Relaxed structures: PtSn2

In PtSn2, one Pt atom in 8 was replaced by Be, Y or Lu. All runs used one cell of 24 atoms, in which the atoms and the lattice relaxed.

Be substituting for Pt in PtSn2 (Fm-3m), 1 in 8, relaxed in r2SCAN:
{"group": "Fm-3m", "cell": {"a": 12.945}, "sites": [["Be", "4a", 0, 0, 0], ["Pt", "4b", 0, 0, 0.5], ["Pt", "24d", 0, 0.25, 0.25], ["Sn", "32f", 0.1232, 0.1232, 0.1232], ["Sn", "32f", 0.1255, 0.1255, 0.3745]]}

Be substituting for Pt in PtSn2 (Fm-3m), 1 in 8, relaxed in PBEsol:
{"group": "Fm-3m", "cell": {"a": 12.888}, "sites": [["Be", "4a", 0, 0, 0], ["Pt", "4b", 0, 0, 0.5], ["Pt", "24d", 0, 0.25, 0.25], ["Sn", "32f", 0.1231, 0.1231, 0.1231], ["Sn", "32f", 0.1255, 0.1255, 0.3745]]}

Be substituting for Pt in PtSn2 (Fm-3m), 1 in 8, relaxed in HSE06:
{"group": "Fm-3m", "cell": {"a": 12.92}, "sites": [["Be", "4a", 0, 0, 0], ["Pt", "4b", 0, 0, 0.5], ["Pt", "24d", 0, 0.25, 0.25], ["Sn", "32f", 0.1233, 0.1233, 0.1233], ["Sn", "32f", 0.1255, 0.1255, 0.3745]]}

Y substituting for Pt in PtSn2 (Fm-3m), 1 in 8, relaxed in r2SCAN:
24
Lattice="0.0007 6.5821 6.5678 6.5821 0.0001 6.5684 6.5812 6.5819 0.001" pbc="T T T"
Sn 4.734 4.936 1.749
Sn 1.819 1.652 1.751
Pt 6.568 3.42 3.189
Pt 6.568 9.754 3.189
Pt 9.984 6.587 3.411
Sn 4.919 1.839 4.849
Sn 1.636 4.754 4.847
Sn 4.906 4.976 4.949
Sn 8.229 4.975 4.949
Sn 4.907 8.198 4.949
Sn 8.229 8.198 4.949
Pt 9.857 3.296 6.584
Pt 6.568 6.587 6.583
Y 13.149 6.587 6.584
Pt 9.857 9.877 6.584
Sn 4.957 4.926 8.217
Sn 8.179 4.926 8.218
Sn 4.957 8.248 8.218
Sn 8.179 8.248 8.218
Sn 11.317 8.238 8.318
Sn 8.401 11.521 8.319
Pt 9.737 6.587 9.977
Sn 8.218 8.42 11.415
Sn 11.501 11.335 11.418

Y substituting for Pt in PtSn2 (Fm-3m), 1 in 8, relaxed in HSE06:
24
Lattice="0.0013 6.567 6.5482 6.5688 -0.0014 6.5509 6.565 6.5659 0.0024" pbc="T T T"
Sn 1.825 1.643 1.744
Sn 4.714 4.931 1.749
Pt 6.553 3.416 3.166
Pt 9.963 6.57 3.417
Sn 4.916 1.841 4.834
Sn 1.625 4.731 4.836
Sn 4.897 4.963 4.936
Sn 8.209 4.962 4.936
Sn 4.897 8.179 4.937
Sn 8.209 8.178 4.935
Pt 9.839 3.289 6.567
Pt 6.554 6.571 6.565
Y 13.118 6.57 6.569
Pt 9.837 9.851 6.566
Sn 4.946 4.914 8.193
Sn 8.162 4.916 8.196
Sn 4.946 8.227 8.193
Sn 8.162 8.225 8.196
Sn 11.281 8.209 8.299
Sn 8.391 11.499 8.293
Pt 13.121 9.724 9.715
Pt 9.708 6.57 9.968
Sn 8.194 8.41 11.386
Sn 11.483 11.3 11.383

Lu substituting for Pt in PtSn2 (Fm-3m), 1 in 8, relaxed in r2SCAN:
24
Lattice="0 6.5588 6.5591 6.5586 0 6.5591 6.5586 6.5588 0" pbc="T T T"
Sn 1.701 1.71 1.706
Sn 4.84 4.851 1.709
Pt 6.55 3.28 3.276
Pt 9.828 6.559 3.277
Sn 4.841 1.71 4.846
Sn 1.701 4.846 4.847
Sn 4.916 4.924 4.923
Sn 8.185 4.924 4.922
Sn 4.916 8.193 4.923
Sn 8.185 8.193 4.922
Pt 9.831 3.28 6.557
Pt 6.55 6.559 6.557
Lu 13.108 6.559 6.556
Pt 9.831 9.837 6.557
Sn 4.915 4.923 8.192
Sn 8.185 4.924 8.192
Sn 4.915 8.194 8.192
Sn 8.185 8.193 8.192
Sn 11.398 8.266 8.268
Sn 8.26 11.408 8.265
Pt 9.827 6.559 9.839
Pt 13.109 9.838 9.835
Sn 8.26 8.271 11.407
Sn 11.399 11.407 11.405

Lu substituting for Pt in PtSn2 (Fm-3m), 1 in 8, relaxed in HSE06:
24
Lattice="0 6.5487 6.5482 6.5484 0 6.5482 6.5484 6.5487 0" pbc="T T T"
Sn 1.703 1.711 1.712
Sn 4.827 4.834 1.708
Pt 6.54 3.274 3.272
Pt 9.817 6.549 3.273
Sn 4.827 1.713 4.836
Sn 1.704 4.839 4.832
Sn 4.908 4.917 4.914
Sn 8.172 4.917 4.915
Sn 4.908 8.18 4.914
Sn 8.172 8.18 4.915
Pt 9.811 3.272 6.546
Pt 6.54 6.549 6.546
Lu 13.088 6.549 6.547
Pt 9.811 9.825 6.546
Sn 4.908 4.918 8.177
Sn 8.171 4.917 8.177
Sn 4.908 8.18 8.177
Sn 8.171 8.18 8.177
Sn 11.376 8.263 8.256
Sn 8.252 11.386 8.26
Pt 9.817 6.549 9.817
Pt 13.088 9.823 9.821
Sn 8.252 8.259 11.38
Sn 11.376 11.384 11.384
